MgZn6Se5Te2 (R3m)

The starting structure is that of ZnSe (F-43m), with 1/7 of the Zn replaced by Mg and 2/7 of the Se replaced by Te in one ordered arrangement.

Method
We optimised the atoms and lattice with plane-wave r2SCAN in VASP, keeping the symmetry. We then ran the hybrid HSE06 (VASP) on the result. For comparison we relaxed it with PBEsol (VASP).

Computing times, on virtual CPUs of a shared Intel Xeon server
Method | k-points | One run
r2SCAN (VASP) | 7×7×7 | 5 min on 16 CPUs
PBEsol (VASP) | 7×7×7 | 5 min on 4 CPUs
SCAN (VASP) | 7×7×7 | 41 min on 6 CPUs
HSE06 (VASP) | 4×4×4 | 32 min on 16 CPUs
One run is the wall time to compute the 14-atom cell from scratch, at fixed geometry with those k-points, plus any analysis of its bands, orbitals and charges, which differs between methods.

Spin-orbit coupling is left out of the properties listed below, though the crystal holds Te.

Structure
The crystal is trigonal (R3m). Its primitive cell in extended XYZ format, in Å:
14
Lattice="-4.1206 0 0 -2.0603 -3.5685 0 0 2.379 23.6992" pbc="T T T"
Mg -2.06 -1.19 3.037
Zn -2.06 -1.19 23.387
Zn -4.121 -2.379 6.889
Zn -4.121 0 10.524
Zn -2.06 -1.19 13.747
Zn -2.06 1.19 16.963
Zn -4.121 0 20.178
Se -2.06 -1.19 0.468
Se -2.06 -1.19 11.293
Se -2.06 1.19 14.51
Se -4.121 0 17.725
Se -2.06 -1.19 20.938
Te -4.121 -2.379 4.273
Te -4.121 0 7.889

Mg has 1 Se at 2.57 and 3 Te at 2.68 Å.

Properties
Property | r2SCAN | HSE06 | PBEsol
Band gap (eV) | 0.79 | 1.27 | 0.20
Formation energy (eV/atom) | −0.798 | n/a | −0.614
Volume per atom (Å³) | 24.89 | n/a | 24.51
Harmonic-mean electron mass (m_e) | 0.128 | n/a | n/a
Harmonic-mean hole mass (m_e) | 0.39 | n/a | n/a

In r2SCAN the gap is direct; the valence edge is mainly Te p; the conduction edge is mainly Zn s and Se s.

Stability
At 0 K, the machine-learned potential PET-OMAD-S finds no imaginary vibration in a supercell of 56 atoms.